Relaxed structures: Mg2BN2Br

In Mg2BN2Br, every Br atom was replaced by Cl or I. Each began in the structure of Mg2BN2Br, and the atoms and the lattice relaxed within its symmetry.

Mg2BN2Br (C2/c), relaxed in PBEsol+SOC (our DFT code):
{"group": "C2/c", "cell": {"a": 9.147, "b": 6.608, "c": 6.459, "beta": 109.46}, "sites": [["B", "4e", 0, 0.1122, 0.25], ["Br", "4e", 0, 0.3678, 0.75], ["Mg", "8f", 0.2431, 0.1034, 0.6658], ["N", "8f", 0.1556, 0.1122, 0.3226]]}

Mg2BN2Br (C2/c), relaxed in SCAN+rVV10 (VASP):
{"group": "C2/c", "cell": {"a": 9.121, "b": 6.589, "c": 6.424, "beta": 109.55}, "sites": [["B", "4e", 0, 0.1121, 0.25], ["Br", "4e", 0, 0.3691, 0.75], ["Mg", "8f", 0.2432, 0.1041, 0.6667], ["N", "8f", 0.1551, 0.112, 0.3226]]}

Mg2BN2Br (C2/c), relaxed in B3LYP (our DFT code):
{"group": "C2/c", "cell": {"a": 9.176, "b": 6.632, "c": 6.592, "beta": 108.96}, "sites": [["B", "4e", 0, 0.1143, 0.25], ["Br", "4e", 0, 0.3712, 0.75], ["Mg", "8f", 0.2417, 0.0998, 0.6586], ["N", "8f", 0.1537, 0.1135, 0.3212]]}

Mg2BN2Br (C2/c), relaxed in WC (SIESTA):
{"group": "C2/c", "cell": {"a": 9.245, "b": 6.706, "c": 6.395, "beta": 110.98}, "sites": [["B", "4e", 0, 0.108, 0.75], ["Br", "4e", 0, 0.3658, 0.25], ["Mg", "8f", 0.2451, 0.1096, 0.1765], ["N", "8f", 0.1574, 0.1092, 0.8237]]}

Mg2BN2Cl (C2/c), relaxed in PBEsol (VASP):
{"group": "C2/c", "cell": {"a": 9.037, "b": 6.469, "c": 6.491, "beta": 110.37}, "sites": [["B", "4e", 0, 0.1018, 0.25], ["Cl", "4e", 0, 0.3794, 0.75], ["Mg", "8f", 0.2422, 0.4078, 0.3368], ["N", "8f", 0.1582, 0.1062, 0.3218]]}

Mg2BN2Cl (C2/c), relaxed in SCAN+rVV10 (VASP):
{"group": "C2/c", "cell": {"a": 9.023, "b": 6.444, "c": 6.446, "beta": 110.38}, "sites": [["B", "4e", 0, 0.103, 0.25], ["Cl", "4e", 0, 0.3806, 0.75], ["Mg", "8f", 0.2421, 0.409, 0.3381], ["N", "8f", 0.1573, 0.1074, 0.3197]]}

Mg2BN2Cl (C2/c), relaxed in B3LYP (our DFT code):
{"group": "C2/c", "cell": {"a": 9.06, "b": 6.508, "c": 6.597, "beta": 109.87}, "sites": [["B", "4e", 0, 0.1044, 0.25], ["Cl", "4e", 0, 0.3845, 0.75], ["Mg", "8f", 0.2446, 0.4099, 0.3424], ["N", "8f", 0.1564, 0.1075, 0.3205]]}

Mg2BN2Cl (C2/c), relaxed in WC (SIESTA):
{"group": "C2/c", "cell": {"a": 9.156, "b": 6.59, "c": 6.401, "beta": 112.4}, "sites": [["B", "4e", 0, 0.096, 0.75], ["Cl", "4e", 0, 0.3773, 0.25], ["Mg", "8f", 0.2399, 0.3978, 0.8213], ["N", "8f", 0.1601, 0.1022, 0.8238]]}

Mg2BN2I (C2/c), relaxed in PBEsol (VASP):
{"group": "C2/c", "cell": {"a": 9.414, "b": 6.748, "c": 6.525, "beta": 109.99}, "sites": [["B", "4e", 0, 0.122, 0.25], ["I", "4e", 0, 0.359, 0.75], ["Mg", "8f", 0.2318, 0.1067, 0.6608], ["N", "8f", 0.1522, 0.1193, 0.3173]]}

Mg2BN2I (C2/c), relaxed in r2SCAN (our DFT code):
{"group": "C2/c", "cell": {"a": 9.41, "b": 6.784, "c": 6.585, "beta": 109.91}, "sites": [["B", "4e", 0, 0.122, 0.25], ["I", "4e", 0, 0.3599, 0.75], ["Mg", "8f", 0.2307, 0.1071, 0.6589], ["N", "8f", 0.1516, 0.1191, 0.318]]}

Mg2BN2I (C2/c), relaxed in PBEsol+SOC (our DFT code):
{"group": "C2/c", "cell": {"a": 9.418, "b": 6.757, "c": 6.529, "beta": 110.04}, "sites": [["B", "4e", 0, 0.1219, 0.25], ["I", "4e", 0, 0.359, 0.75], ["Mg", "8f", 0.2319, 0.1068, 0.6609], ["N", "8f", 0.1522, 0.1192, 0.3174]]}

Mg2BN2I (C2/c), relaxed in SCAN+rVV10 (VASP):
{"group": "C2/c", "cell": {"a": 9.385, "b": 6.742, "c": 6.537, "beta": 109.86}, "sites": [["B", "4e", 0, 0.1223, 0.25], ["I", "4e", 0, 0.3594, 0.75], ["Mg", "8f", 0.231, 0.1063, 0.6583], ["N", "8f", 0.1516, 0.1195, 0.3169]]}

Mg2BN2I (C2/c), relaxed in B3LYP (our DFT code):
{"group": "C2/c", "cell": {"a": 9.434, "b": 6.815, "c": 6.682, "beta": 109.31}, "sites": [["B", "4e", 0, 0.1229, 0.25], ["I", "4e", 0, 0.3613, 0.75], ["Mg", "8f", 0.2297, 0.1058, 0.6547], ["N", "8f", 0.1505, 0.1195, 0.3184]]}

Mg2BN2I (C2/c), relaxed in WC (SIESTA):
{"group": "C2/c", "cell": {"a": 9.509, "b": 6.822, "c": 6.513, "beta": 111.01}, "sites": [["B", "4e", 0, 0.1201, 0.75], ["I", "4e", 0, 0.357, 0.25], ["Mg", "8f", 0.234, 0.1081, 0.166], ["N", "8f", 0.1537, 0.1181, 0.8174]]}

Mg2BN2Cl (C2/c), held on the lattice of Mg2BN2Br, relaxed in HSE06 (our DFT code):
{"group": "C2/c", "cell": {"a": 9.135, "b": 6.6, "c": 6.512, "beta": 109.09}, "sites": [["B", "4e", 0, 0.1071, 0.25], ["Cl", "4e", 0, 0.3874, 0.75], ["Mg", "8f", 0.2448, 0.4083, 0.3404], ["N", "8f", 0.1551, 0.1097, 0.32]]}

Mg2BN2Cl (C2/c), held on the lattice of Mg2BN2Br, relaxed in PBEsol (VASP):
{"group": "C2/c", "cell": {"a": 9.145, "b": 6.6, "c": 6.455, "beta": 109.42}, "sites": [["B", "4e", 0, 0.1055, 0.25], ["Cl", "4e", 0, 0.3849, 0.75], ["Mg", "8f", 0.2432, 0.4072, 0.3369], ["N", "8f", 0.1561, 0.1091, 0.3203]]}

Mg2BN2Cl (C2/c), held on the lattice of Mg2BN2Br, relaxed in r2SCAN (our DFT code):
{"group": "C2/c", "cell": {"a": 9.143, "b": 6.618, "c": 6.49, "beta": 109.35}, "sites": [["B", "4e", 0, 0.1064, 0.25], ["Cl", "4e", 0, 0.3864, 0.75], ["Mg", "8f", 0.2443, 0.4076, 0.3387], ["N", "8f", 0.1554, 0.1095, 0.3199]]}

Mg2BN2Cl (C2/c), held on the lattice of Mg2BN2Br, relaxed in SCAN+rVV10 (VASP):
{"group": "C2/c", "cell": {"a": 9.121, "b": 6.589, "c": 6.424, "beta": 109.55}, "sites": [["B", "4e", 0, 0.1055, 0.25], ["Cl", "4e", 0, 0.3858, 0.75], ["Mg", "8f", 0.243, 0.4077, 0.3376], ["N", "8f", 0.1556, 0.1093, 0.319]]}

Mg2BN2Cl (C2/c), held on the lattice of Mg2BN2Br, relaxed in B3LYP (our DFT code):
{"group": "C2/c", "cell": {"a": 9.176, "b": 6.631, "c": 6.593, "beta": 108.94}, "sites": [["B", "4e", 0, 0.1073, 0.25], ["Cl", "4e", 0, 0.39, 0.75], ["Mg", "8f", 0.2456, 0.4096, 0.3432], ["N", "8f", 0.1543, 0.1097, 0.3197]]}

Mg2BN2Cl (C2/c), held on the lattice of Mg2BN2Br, relaxed in WC (SIESTA):
{"group": "C2/c", "cell": {"a": 9.245, "b": 6.707, "c": 6.394, "beta": 111.0}, "sites": [["B", "4e", 0, 0.1019, 0.75], ["Cl", "4e", 0, 0.3813, 0.25], ["Mg", "8f", 0.2425, 0.3994, 0.8245], ["N", "8f", 0.1578, 0.1066, 0.8219]]}
